Relaxed structures: Mn2PI

In Mn2PI, every I atom was replaced by Cl or Br. Each began in the structure of Mn2PI, and the atoms and the lattice relaxed within its symmetry.

Mn2PI (P3m1), spin-polarized, not the ground state, unstable to distortion according to a learned potential, relaxed in PBEsol (VASP):
{"group": "P3m1", "cell": {"a": 3.737, "c": 7.517}, "sites": [["I", "1c", "2/3", "1/3", 0.3448], ["Mn", "1a", 0, 0, 0.5731], ["Mn", "1c", "2/3", "1/3", 0.9772], ["P", "1a", 0, 0, 0.8748]]}

Mn2PBr (P3m1), spin-polarized, not the ground state, unstable to distortion according to a learned potential, relaxed in PBEsol (VASP):
{"group": "P3m1", "cell": {"a": 3.415, "c": 7.549}, "sites": [["Br", "1c", "2/3", "1/3", 0.3393], ["Mn", "1a", 0, 0, 0.5625], ["Mn", "1c", "2/3", "1/3", 0.005], ["P", "1a", 0, 0, 0.8632]]}

Mn2PBr (P3m1), held on the lattice of Mn2PI, spin-polarized, relaxed in PBEsol (VASP):
{"group": "P3m1", "cell": {"a": 3.738, "c": 7.515}, "sites": [["Br", "1c", "2/3", "1/3", 0.3569], ["Mn", "1a", 0, 0, 0.5647], ["Mn", "1c", "2/3", "1/3", 0.9774], ["P", "1a", 0, 0, 0.871]]}
